Relaxed structures: Hf2Pt2AlSb

One point defect at a time was put into Hf2Pt2AlSb: Sb-on-Al antisite; Hf vacancy; Hf-on-Pt antisite. The perfect cell has 24 atoms. Its lattice was held, and the atoms relaxed.

Hf2Pt2AlSb (Fdd2), relaxed in GAM (VASP):
{"group": "Fdd2", "cell": {"a": 8.907, "b": 8.907, "c": 12.601}, "sites": [["Al", "8a", 0, 0, 0], ["Hf", "8a", 0, 0, 0.2449], ["Hf", "8a", 0, 0, 0.755], ["Pt", "16b", 0.0031, 0.2532, 0.375], ["Sb", "8a", 0, 0, 0.5]]}

A neutral Sb-on-Al antisite in Hf2Pt2AlSb (Fdd2), 24-atom cell, relaxed in r2SCAN (our DFT code):
24
Lattice="3.1336 3.1336 -6.2642 -3.1336 -3.1336 -6.2642 -6.2671 6.2671 0" pbc="T T T"
Pt -1.487 1.579 -10.965
Pt -4.739 4.757 -11.006
Hf -0.011 0.052 -9.451
Sb -3.134 6.267 -9.374
Hf -3.089 3.132 -9.341
Pt -1.613 -1.602 -7.776
Pt -4.654 1.602 -7.776
Pt 1.56 1.649 -7.835
Pt -1.56 4.618 -7.835
Sb 0.008 0.022 -6.262
Hf -6.267 3.134 -6.269
Al -3.109 3.134 -6.265
Hf 0 3.134 -6.316
Al 3.109 3.134 -6.265
Sb -0.008 6.245 -6.262
Hf -3.134 6.267 -6.252
Hf -3.134 0 -6.225
Pt -1.647 1.554 -4.701
Pt -4.662 4.644 -4.742
Hf -3.123 3.081 -3.187
Sb 0 3.134 -3.153
Al -3.134 0 -3.132
Hf -0.045 0.002 -3.077
Sb -3.134 6.267 -3.139

A neutral Sb-on-Al antisite in Hf2Pt2AlSb (Fdd2), 24-atom cell, relaxed in PBEsol (our DFT code):
24
Lattice="3.1181 3.1181 -6.2302 -3.1181 -3.1181 -6.2302 -6.2363 6.2363 0" pbc="T T T"
Pt -1.483 1.57 -10.905
Pt -4.712 4.729 -10.943
Hf -0.01 0.047 -9.395
Hf -3.078 3.116 -9.296
Sb -3.118 6.236 -9.323
Pt 1.553 1.638 -7.793
Pt -1.553 4.599 -7.793
Pt -1.602 -1.593 -7.737
Pt -4.634 1.593 -7.737
Hf 0 3.118 -6.277
Hf -3.118 0 -6.194
Sb 0.008 0.022 -6.228
Hf -6.236 3.118 -6.234
Al -3.094 3.119 -6.231
Al 3.094 3.117 -6.231
Hf -3.118 6.236 -6.219
Sb -0.008 6.214 -6.228
Pt -1.635 1.548 -4.675
Pt -4.642 4.625 -4.712
Hf -3.108 3.071 -3.165
Al -3.118 0 -3.115
Hf -0.04 0.002 -3.066
Sb 0 3.118 -3.135
Sb -3.118 6.236 -3.121

A neutral Sb-on-Al antisite in Hf2Pt2AlSb (Fdd2), 24-atom cell, relaxed in GAM (VASP):
24
Lattice="3.1493 3.1493 -6.3003 -3.1493 -3.1493 -6.3003 -6.2985 6.2985 0" pbc="T T T"
Pt -1.522 1.586 -11.039
Pt -4.742 4.761 -11.049
Hf -0.012 0.061 -9.516
Sb -6.299 3.149 -9.447
Hf -3.093 3.145 -9.384
Sb -3.149 6.299 -9.427
Pt 1.565 1.628 -7.876
Pt -1.565 4.67 -7.876
Pt -1.605 -1.593 -7.832
Pt -4.694 1.593 -7.832
Hf 0 3.149 -6.361
Hf -3.149 0 -6.254
Sb 0.008 0.014 -6.304
Hf -6.299 3.149 -6.303
Al 3.13 3.141 -6.304
Al -3.13 3.157 -6.304
Hf -3.149 6.299 -6.286
Sb -0.008 6.284 -6.304
Pt -1.628 1.563 -4.739
Pt -4.706 4.687 -4.749
Al -3.149 0 -3.153
Hf -3.137 3.089 -3.216
Sb 0 3.149 -3.17
Hf -0.056 0.005 -3.083

A neutral Hf vacancy in Hf2Pt2AlSb (Fdd2), 24-atom cell, spin-polarized, relaxed in r2SCAN (our DFT code):
23
Lattice="3.1336 3.1336 -6.2642 -3.1336 -3.1336 -6.2642 -6.2671 6.2671 0" pbc="T T T"
Pt -1.496 1.581 -10.979
Pt -4.853 4.669 -10.894
Hf -0.039 0.04 -9.403
Hf -3.083 3.184 -9.365
Al -6.267 3.134 -9.313
Pt -4.635 1.656 -7.878
Pt -7.899 4.611 -7.878
Pt 1.543 1.623 -7.815
Pt -1.543 4.644 -7.815
Sb -6.27 0.134 -6.261
Al -9.378 3.125 -6.273
Al -3.156 3.142 -6.273
Hf 0 3.134 -6.316
Sb -6.264 6.133 -6.261
Hf -3.134 0 -6.241
Hf -3.134 6.267 -6.249
Pt -1.637 1.552 -4.715
Pt -4.547 4.731 -4.63
Sb -6.267 3.134 -3.186
Sb 0 3.134 -3.17
Hf -0.05 -0.05 -3.101
Al -3.134 0 -3.135
Hf -3.095 3.094 -3.139

A neutral Hf vacancy in Hf2Pt2AlSb (Fdd2), 24-atom cell, spin-polarized, relaxed in PBEsol (our DFT code):
23
Lattice="3.1181 3.1181 -6.2302 -3.1181 -3.1181 -6.2302 -6.2363 6.2363 0" pbc="T T T"
Pt -1.493 1.575 -10.924
Pt -4.822 4.653 -10.838
Hf -0.042 0.036 -9.347
Al -6.236 3.118 -9.264
Hf -3.068 3.166 -9.318
Pt -4.619 1.65 -7.828
Pt 1.535 1.609 -7.775
Pt -7.853 4.586 -7.828
Pt -1.535 4.628 -7.775
Hf 0 3.118 -6.279
Hf -3.118 0 -6.214
Sb -6.242 0.135 -6.224
Al -9.332 3.103 -6.232
Al -3.141 3.133 -6.232
Sb -6.231 6.101 -6.224
Hf -3.118 6.236 -6.222
Pt -1.625 1.543 -4.694
Pt -4.532 4.701 -4.608
Sb -6.236 3.118 -3.174
Sb 0 3.118 -3.151
Al -3.118 0 -3.121
Hf -0.05 -0.048 -3.088
Hf -3.076 3.083 -3.117

A neutral Hf vacancy in Hf2Pt2AlSb (Fdd2), 24-atom cell, spin-polarized, relaxed in GAM (VASP) (doubtful):
23
Lattice="3.1493 3.1493 -6.3003 -3.1493 -3.1493 -6.3003 -6.2985 6.2985 0" pbc="T T T"
Pt -1.547 1.582 -11.024
Pt -4.833 4.73 -11.014
Hf -0.043 0.013 -9.472
Sb -3.149 0 -9.422
Al -6.299 3.149 -9.447
Hf -3.113 3.207 -9.405
Pt 1.538 1.601 -7.875
Pt -4.705 1.705 -7.881
Pt -7.892 4.593 -7.881
Pt -1.538 4.698 -7.875
Hf 0 3.149 -6.351
Hf -3.149 0 -6.251
Sb -6.291 0.085 -6.296
Al 3.086 3.137 -6.302
Al -3.086 3.162 -6.302
Sb -6.306 6.214 -6.296
Hf -3.149 6.299 -6.31
Pt -1.603 1.567 -4.724
Pt -4.615 4.718 -4.714
Al -3.149 0 -3.154
Sb -6.299 3.149 -3.185
Hf -3.107 3.136 -3.171
Hf -6.334 6.241 -3.105

A neutral Hf-on-Pt antisite in Hf2Pt2AlSb (Fdd2), 24-atom cell, relaxed in r2SCAN (our DFT code):
24
Lattice="3.1336 3.1336 -6.2642 -3.1336 -3.1336 -6.2642 -6.2671 6.2671 0" pbc="T T T"
Pt -1.403 1.525 -10.992
Pt -4.873 4.527 -10.807
Hf -2.778 3.237 -9.513
Hf -0.067 -0.05 -9.418
Sb -3.147 6.235 -9.363
Sb -3.232 0.166 -9.318
Pt -1.686 -1.65 -7.863
Pt 1.568 1.578 -7.825
Hf -4.717 2.025 -7.806
Pt -1.434 4.666 -7.809
Sb -6.143 0.127 -6.333
Hf 0.074 3.142 -6.268
Al 3.002 3.074 -6.278
Sb -6.271 6.237 -6.304
Hf -3.081 0.009 -6.207
Al -2.863 3.137 -6.238
Hf -3.105 6.184 -6.225
Hf -6.708 3.157 -6.112
Pt -4.686 4.566 -4.838
Pt -1.543 1.559 -4.678
Hf -3.127 3.111 -3.214
Al -3.41 6.183 -3.196
Al -3.004 -0.022 -3.129
Hf -6.304 6.215 -3.137

A neutral Hf-on-Pt antisite in Hf2Pt2AlSb (Fdd2), 24-atom cell, relaxed in PBEsol (our DFT code):
24
Lattice="3.1181 3.1181 -6.2302 -3.1181 -3.1181 -6.2302 -6.2363 6.2363 0" pbc="T T T"
Pt -1.402 1.525 -10.942
Pt -4.852 4.518 -10.771
Hf -2.798 3.199 -9.47
Hf -0.067 -0.043 -9.371
Sb -3.213 0.167 -9.266
Sb -3.13 6.193 -9.319
Pt -1.675 -1.639 -7.83
Pt 1.556 1.563 -7.789
Pt -1.44 4.632 -7.772
Hf -4.68 2.027 -7.732
Sb -6.124 0.121 -6.3
Al 2.994 3.059 -6.251
Sb -6.244 6.203 -6.266
Hf -3.066 0.019 -6.18
Al -2.838 3.135 -6.165
Hf 0.074 3.122 -6.234
Hf -3.098 6.156 -6.206
Hf -6.666 3.138 -6.085
Pt -4.66 4.538 -4.81
Pt -1.531 1.555 -4.636
Hf -3.105 3.108 -3.167
Al -3.368 6.15 -3.184
Al -3.001 -0.02 -3.114
Hf -6.264 6.172 -3.125

A neutral Hf-on-Pt antisite in Hf2Pt2AlSb (Fdd2), 24-atom cell, relaxed in GAM (VASP):
24
Lattice="3.1493 3.1493 -6.3003 -3.1493 -3.1493 -6.3003 -6.2985 6.2985 0" pbc="T T T"
Pt -1.406 1.549 -11.088
Pt -4.893 4.473 -10.821
Hf -2.743 3.246 -9.552
Hf -0.079 -0.059 -9.498
Sb -3.239 0.231 -9.359
Sb -3.164 6.241 -9.428
Pt -1.728 -1.635 -7.931
Pt -4.75 7.816 -7.875
Hf -4.736 2.127 -7.837
Pt -1.407 4.742 -7.843
Sb -6.149 0.169 -6.367
Al 3.008 3.047 -6.315
Al -2.838 3.166 -6.254
Hf 0.089 3.158 -6.32
Sb -6.333 6.244 -6.331
Hf -3.134 6.198 -6.254
Hf -3.091 0.08 -6.248
Hf -6.808 3.134 -6.151
Pt -4.75 4.528 -4.913
Pt -1.49 1.591 -4.674
Al -3.006 -0.003 -3.16
Hf -3.107 3.18 -3.216
Hf -6.345 6.189 -3.157
Al -3.481 6.172 -3.215
